Relaxed structures: Y4CNS2

In Y4CNS2, every C atom was replaced by B or P. Each began in the structure of Y4CNS2, and the atoms and the lattice relaxed within its symmetry.

Y4CNS2 (P2/m), relaxed in LDA (VASP):
{"group": "P2/m", "cell": {"a": 6.24, "b": 3.607, "c": 6.507, "beta": 108.67}, "sites": [["C", "1a", 0, 0, 0], ["N", "1e", 0.5, 0.5, 0], ["S", "1f", 0, 0.5, 0.5], ["S", "1g", 0.5, 0, 0.5], ["Y", "2m", 0.2626, 0, 0.7883], ["Y", "2n", 0.2383, 0.5, 0.2143]]}

Y4CNS2 (P2/m), relaxed in OFR2 (VASP):
{"group": "P2/m", "cell": {"a": 6.304, "b": 3.644, "c": 6.578, "beta": 108.67}, "sites": [["C", "1a", 0, 0, 0], ["N", "1e", 0.5, 0.5, 0], ["S", "1f", 0, 0.5, 0.5], ["S", "1g", 0.5, 0, 0.5], ["Y", "2m", 0.2622, 0, 0.7887], ["Y", "2n", 0.2377, 0.5, 0.2136]]}

Y4CNS2 (P2/m), relaxed in LAK (VASP):
{"group": "P2/m", "cell": {"a": 6.413, "b": 3.706, "c": 6.69, "beta": 108.66}, "sites": [["C", "1a", 0, 0, 0], ["N", "1e", 0.5, 0.5, 0], ["S", "1f", 0, 0.5, 0.5], ["S", "1g", 0.5, 0, 0.5], ["Y", "2m", 0.2619, 0, 0.7902], ["Y", "2n", 0.2362, 0.5, 0.2117]]}

Y4CNS2 (P2/m), relaxed in rev-vdW-DF2 (CP2K):
{"group": "P2/m", "cell": {"a": 6.324, "b": 3.655, "c": 6.599, "beta": 108.66}, "sites": [["C", "1a", 0, 0, 0], ["N", "1e", 0.5, 0.5, 0], ["S", "1f", 0, 0.5, 0.5], ["S", "1g", 0.5, 0, 0.5], ["Y", "2m", 0.2618, 0, 0.7886], ["Y", "2n", 0.2374, 0.5, 0.2136]]}

Y4BNS2 (P2/m), relaxed in PBEsol (our DFT code):
{"group": "P2/m", "cell": {"a": 6.423, "b": 3.656, "c": 6.618, "beta": 108.71}, "sites": [["B", "1a", 0, 0, 0], ["N", "1e", 0.5, 0.5, 0], ["S", "1f", 0, 0.5, 0.5], ["S", "1g", 0.5, 0, 0.5], ["Y", "2m", 0.2682, 0, 0.7884], ["Y", "2n", 0.2458, 0.5, 0.2255]]}

Y4BNS2 (P2/m), relaxed in LDA (VASP):
{"group": "P2/m", "cell": {"a": 6.373, "b": 3.628, "c": 6.562, "beta": 108.72}, "sites": [["B", "1a", 0, 0, 0], ["N", "1e", 0.5, 0.5, 0], ["S", "1f", 0, 0.5, 0.5], ["S", "1g", 0.5, 0, 0.5], ["Y", "2m", 0.2685, 0, 0.7878], ["Y", "2n", 0.2464, 0.5, 0.2259]]}

Y4BNS2 (P2/m), relaxed in rev-vdW-DF2 (CP2K):
{"group": "P2/m", "cell": {"a": 6.463, "b": 3.681, "c": 6.671, "beta": 108.68}, "sites": [["B", "1a", 0, 0, 0], ["N", "1e", 0.5, 0.5, 0], ["S", "1f", 0, 0.5, 0.5], ["S", "1g", 0.5, 0, 0.5], ["Y", "2m", 0.2672, 0, 0.7888], ["Y", "2n", 0.2448, 0.5, 0.2245]]}

Y4PNS2 (P2/m), relaxed in PBEsol (our DFT code):
{"group": "P2/m", "cell": {"a": 6.553, "b": 3.758, "c": 6.63, "beta": 109.0}, "sites": [["N", "1e", 0.5, 0.5, 0], ["P", "1a", 0, 0, 0], ["S", "1f", 0, 0.5, 0.5], ["S", "1g", 0.5, 0, 0.5], ["Y", "2m", 0.2777, 0, 0.7808], ["Y", "2n", 0.2643, 0.5, 0.2298]]}

Y4PNS2 (P2/m), relaxed in LDA (VASP):
{"group": "P2/m", "cell": {"a": 6.508, "b": 3.73, "c": 6.58, "beta": 109.01}, "sites": [["N", "1e", 0.5, 0.5, 0], ["P", "1a", 0, 0, 0], ["S", "1f", 0, 0.5, 0.5], ["S", "1g", 0.5, 0, 0.5], ["Y", "2m", 0.278, 0, 0.7806], ["Y", "2n", 0.2647, 0.5, 0.2302]]}

Y4PNS2 (P2/m), relaxed in OFR2 (VASP):
{"group": "P2/m", "cell": {"a": 6.57, "b": 3.771, "c": 6.656, "beta": 109.0}, "sites": [["N", "1e", 0.5, 0.5, 0], ["P", "1a", 0, 0, 0], ["S", "1f", 0, 0.5, 0.5], ["S", "1g", 0.5, 0, 0.5], ["Y", "2m", 0.2778, 0, 0.7813], ["Y", "2n", 0.264, 0.5, 0.229]]}

Y4PNS2 (P2/m), relaxed in LAK (VASP):
{"group": "P2/m", "cell": {"a": 6.675, "b": 3.838, "c": 6.789, "beta": 108.99}, "sites": [["N", "1e", 0.5, 0.5, 0], ["P", "1a", 0, 0, 0], ["S", "1f", 0, 0.5, 0.5], ["S", "1g", 0.5, 0, 0.5], ["Y", "2m", 0.2782, 0, 0.7834], ["Y", "2n", 0.2629, 0.5, 0.2257]]}

Y4PNS2 (P2/m), relaxed in rev-vdW-DF2 (CP2K):
{"group": "P2/m", "cell": {"a": 6.595, "b": 3.784, "c": 6.679, "beta": 108.99}, "sites": [["N", "1e", 0.5, 0.5, 0], ["P", "1a", 0, 0, 0], ["S", "1f", 0, 0.5, 0.5], ["S", "1g", 0.5, 0, 0.5], ["Y", "2m", 0.2775, 0, 0.7809], ["Y", "2n", 0.264, 0.5, 0.2293]]}
